Relaxed structures: Cs2SnGeBr6

Biaxial strain was applied to Cs2SnGeBr6 in the (100) plane. Positive strain is tensile. The atoms and the rest of the lattice relaxed, so that the only stress is the imposed one.

Cs2SnGeBr6 (P4/m), unstable to distortion according to a learned potential, relaxed in PBEsol (GPAW):
{"group": "P4/m", "cell": {"a": 7.915, "c": 5.641}, "sites": [["Br", "1a", 0, 0, 0], ["Br", "1c", 0.5, 0.5, 0], ["Br", "4k", 0.2195, 0.267, 0.5], ["Cs", "2e", 0, 0.5, 0], ["Ge", "1b", 0, 0, 0.5], ["Sn", "1d", 0.5, 0.5, 0.5]]}

Cs2SnGeBr6 (P4/m), +0.8% biaxial strain in the (100) plane, relaxed in PBEsol (GPAW):
{"group": "P2/m", "cell": {"a": 7.856, "b": 5.683, "c": 7.981, "beta": 90.03}, "sites": [["Br", "1a", 0, 0, 0], ["Br", "1g", 0.5, 0, 0.5], ["Br", "2n", 0.2183, 0.5, 0.7326], ["Br", "2n", 0.2688, 0.5, 0.2182], ["Cs", "1c", 0, 0, 0.5], ["Cs", "1d", 0.5, 0, 0], ["Ge", "1b", 0, 0.5, 0], ["Sn", "1h", 0.5, 0.5, 0.5]]}

Cs2SnGeBr6 (P4/m), +1.6% biaxial strain in the (100) plane, relaxed in PBEsol (GPAW):
{"group": "P2/m", "cell": {"a": 7.799, "b": 5.728, "c": 8.044, "beta": 90.06}, "sites": [["Br", "1a", 0, 0, 0], ["Br", "1g", 0.5, 0, 0.5], ["Br", "2n", 0.2159, 0.5, 0.7311], ["Br", "2n", 0.2718, 0.5, 0.2158], ["Cs", "1c", 0, 0, 0.5], ["Cs", "1d", 0.5, 0, 0], ["Ge", "1b", 0, 0.5, 0], ["Sn", "1h", 0.5, 0.5, 0.5]]}

Cs2SnGeBr6 (P4/m), +2.4% biaxial strain in the (100) plane, relaxed in PBEsol (GPAW):
{"group": "P2/m", "cell": {"a": 7.739, "b": 5.773, "c": 8.108, "beta": 90.09}, "sites": [["Br", "1a", 0, 0, 0], ["Br", "1g", 0.5, 0, 0.5], ["Br", "2n", 0.2137, 0.5, 0.7297], ["Br", "2n", 0.2746, 0.5, 0.2137], ["Cs", "1c", 0, 0, 0.5], ["Cs", "1d", 0.5, 0, 0], ["Ge", "1b", 0, 0.5, 0], ["Sn", "1h", 0.5, 0.5, 0.5]]}

Cs2SnGeBr6 (P4/m), +2.4% biaxial strain in the (100) plane, other dimensions held, relaxed in PBEsol (GPAW):
{"group": "P2/m", "cell": {"a": 7.918, "b": 5.773, "c": 8.108, "beta": 90.0}, "sites": [["Br", "1a", 0, 0, 0], ["Br", "1g", 0.5, 0, 0.5], ["Br", "2n", 0.22, 0.5, 0.2651], ["Br", "2n", 0.2672, 0.5, 0.7802], ["Cs", "1c", 0, 0, 0.5], ["Cs", "1d", 0.5, 0, 0], ["Ge", "1b", 0, 0.5, 0], ["Sn", "1h", 0.5, 0.5, 0.5]]}
